Crystal record: Ag2HfWO6 (C2)

Ag2HfWO6 was derived from Li2HfMoO6 (C2; itself made from LiNbO3 by substitution) by replacing Mo by W, then replacing Li by Ag.

Method
Structure relaxed by PBE in the program VASP. Also run on that structure: the hybrid HSE06@PBE (GPAW). Relaxed separately: the machine-learned potential PET-OMat-S.

Computing times, on virtual CPUs of a shared server
Method | k-points | One run
PBE (VASP) | 5×5×5 | not given
HSE06@PBE (GPAW) | 3×3×3 | 3.8 min on 4 CPUs
PET-OMat-S | n/a | under 1 s on 1 CPU
One run is the wall time to compute the 10-atom cell from scratch, at fixed geometry with those k-points, plus any analysis of its bands, orbitals and charges, which differs between methods.

An atom moved by 0.9 Å as the cell relaxed, so its bonds may not be those that it was built with. The cell's proportions changed by 67% as it relaxed. Spin-orbit coupling is left out of the properties listed below, though the crystal holds W.

Structure
{"space_group": "C2 (No. 5)", "abc_angstrom": [5.533, 9.487, 6.621], "angles": [90, 105.8, 90], "sites": [["Ag", "2b", 0, 0.312, 0.5], ["Ag", "2b", 0, 0.675, 0.5], ["O", "4c", 0.036, 0.0127, 0.8209], ["O", "4c", 0.1346, 0.2972, 0.8265], ["O", "4c", 0.3408, 0.1974, 0.1741], ["W", "2a", 0, 0.1597, 0], ["Hf", "2a", 0, 0.8386, 0]]}

Properties
Property | Method and value
Band gap (eV) | PBE gives 1.40, HSE06@PBE gives 2.91
Formation energy (eV/atom) | PBE gives −1.916
Volume per atom (Å³) | PBE gives 16.72, PET-OMat-S gives 16.88
Bulk modulus (GPa) | PET-OMat-S gives 59
Harmonic-mean electron mass (m_e) | PBE gives 0.799
Harmonic-mean hole mass (m_e) | PBE gives 1.50

In PBE the gap is direct; the valence edge is mainly Ag d and O p.

Stability
At 0 K, PET-OMat-S finds no imaginary vibration in a supercell of 80 atoms.